Relaxed structures: RuCu3Al4

One point defect at a time was put into RuCu3Al4: Cu vacancy (site 2 of 3); Cu-on-Ru antisite. The perfect cell has 32 atoms. Its lattice was held, and the atoms relaxed.

RuCu3Al4 (P4/mmm), relaxed in r2SCAN+D3(BJ):
{"group": "P4/mmm", "cell": {"a": 4.145, "c": 5.929}, "sites": [["Al", "4i", 0, 0.5, 0.2495], ["Cu", "1b", 0, 0, 0.5], ["Cu", "1c", 0.5, 0.5, 0], ["Cu", "1d", 0.5, 0.5, 0.5], ["Ru", "1a", 0, 0, 0]]}

A neutral Cu vacancy (site 2 of 3) in RuCu3Al4 (P4/mmm), 32-atom cell, relaxed in r2SCAN:
{"group": "I4/mmm", "cell": {"a": 8.347, "c": 11.917}, "sites": [["Al", "16n", 0, 0.2412, 0.3829], ["Al", "16n", 0, 0.2515, 0.128], ["Cu", "2a", 0, 0, 0], ["Cu", "4c", 0, 0.5, 0], ["Cu", "4d", 0, 0.5, 0.25], ["Cu", "4e", 0, 0, 0.2538], ["Cu", "8f", 0.25, 0.25, 0.25], ["Ru", "8h", 0.2424, 0.2424, 0]]}

A neutral Cu vacancy (site 2 of 3) in RuCu3Al4 (P4/mmm), 32-atom cell, relaxed in PBEsol:
{"group": "I4/mmm", "cell": {"a": 8.341, "c": 11.893}, "sites": [["Al", "16n", 0, 0.2407, 0.117], ["Al", "16n", 0, 0.2516, 0.372], ["Cu", "2b", 0, 0, 0.5], ["Cu", "4c", 0, 0.5, 0], ["Cu", "4d", 0, 0.5, 0.25], ["Cu", "4e", 0, 0, 0.2464], ["Cu", "8f", 0.25, 0.25, 0.25], ["Ru", "8h", 0.2423, 0.2423, 0.5]]}

A neutral Cu vacancy (site 2 of 3) in RuCu3Al4 (P4/mmm), 32-atom cell, relaxed in r2SCAN+D3(BJ):
{"group": "I4/mmm", "cell": {"a": 8.291, "c": 11.858}, "sites": [["Al", "16n", 0, 0.241, 0.3828], ["Al", "16n", 0, 0.2515, 0.1283], ["Cu", "2a", 0, 0, 0], ["Cu", "4c", 0, 0.5, 0], ["Cu", "4d", 0, 0.5, 0.25], ["Cu", "4e", 0, 0, 0.2537], ["Cu", "8f", 0.25, 0.25, 0.25], ["Ru", "8h", 0.2423, 0.2423, 0]]}

A neutral Cu-on-Ru antisite in RuCu3Al4 (P4/mmm), 32-atom cell, relaxed in r2SCAN:
{"group": "I4/mmm", "cell": {"a": 8.347, "c": 11.917}, "sites": [["Al", "16n", 0, 0.2498, 0.3764], ["Al", "16n", 0, 0.2512, 0.1258], ["Cu", "2a", 0, 0, 0], ["Cu", "4d", 0, 0.5, 0.25], ["Cu", "4e", 0, 0, 0.2516], ["Cu", "8f", 0.25, 0.25, 0.25], ["Cu", "8h", 0.2494, 0.2494, 0], ["Ru", "2b", 0, 0, 0.5], ["Ru", "4c", 0, 0.5, 0]]}

A neutral Cu-on-Ru antisite in RuCu3Al4 (P4/mmm), 32-atom cell, relaxed in PBEsol:
{"group": "I4/mmm", "cell": {"a": 8.341, "c": 11.893}, "sites": [["Al", "16n", 0, 0.2498, 0.3764], ["Al", "16n", 0, 0.2511, 0.1258], ["Cu", "2a", 0, 0, 0], ["Cu", "4d", 0, 0.5, 0.25], ["Cu", "4e", 0, 0, 0.2518], ["Cu", "8f", 0.25, 0.25, 0.25], ["Cu", "8h", 0.2495, 0.2495, 0], ["Ru", "2b", 0, 0, 0.5], ["Ru", "4c", 0, 0.5, 0]]}

A neutral Cu-on-Ru antisite in RuCu3Al4 (P4/mmm), 32-atom cell, relaxed in r2SCAN+D3(BJ):
{"group": "I4/mmm", "cell": {"a": 8.291, "c": 11.858}, "sites": [["Al", "16n", 0, 0.2499, 0.3761], ["Al", "16n", 0, 0.2508, 0.126], ["Cu", "2a", 0, 0, 0], ["Cu", "4d", 0, 0.5, 0.25], ["Cu", "4e", 0, 0, 0.2516], ["Cu", "8f", 0.25, 0.25, 0.25], ["Cu", "8h", 0.2493, 0.2493, 0], ["Ru", "2b", 0, 0, 0.5], ["Ru", "4c", 0, 0.5, 0]]}
